Crystal record: ZrCu8 (I4/mmm)

This crystal was built from ZrPt8 (I4/mmm) by replacing Pt by Cu.

We optimised the atoms and lattice with plane-wave r2SCAN in VASP, keeping the symmetry. For comparison we relaxed it with PBEsol (VASP) and the machine-learned potential SevenNet-l3i5.

Computing times, on virtual CPUs of a shared Intel Xeon server
Method | k-points | One run
r2SCAN (VASP) | 9×9×9 | not given
r2SCAN (GPAW) | 9×9×9 | 2.4 min on 8 CPUs
PBEsol (VASP) | 9×9×9 | not given
SevenNet-l3i5 | n/a | under 1 s on 1 CPU
One run is the wall time to compute the 9-atom cell from scratch, at fixed geometry with those k-points, plus any analysis of its bands, orbitals and charges, which differs between methods.

The density of states is a broadened average over interpolated bands, and can be 20% or more from the value at the Fermi level itself.

{"space_group": "I4/mmm (No. 139)", "abc_angstrom": [7.872, 7.872, 3.725], "angles": [90, 90, 90], "sites": [["Zr", "2a", 0, 0, 0], ["Cu", "8h", 0.3243, 0.3243, 0], ["Cu", "8i", 0, 0.3412, 0]]}

Property | Method and value
Formation energy (eV/atom) | r2SCAN gives 0.052, PBEsol gives 0.044, SevenNet-l3i5 gives 0.000
Volume per atom (Å³) | r2SCAN gives 12.82, PBEsol gives 12.63, SevenNet-l3i5 gives 13.21
Bulk modulus (GPa) | SevenNet-l3i5 gives 114
Density of states at E_F (states/eV per atom) | r2SCAN gives 0.58, PBEsol gives 0.64

It has no band gap in r2SCAN, and the states at the Fermi level are mainly Cu d and Zr d.

At 0 K, SevenNet-l3i5 finds no imaginary vibration in a supercell of 72 atoms. In r2SCAN it is unstable against its elements.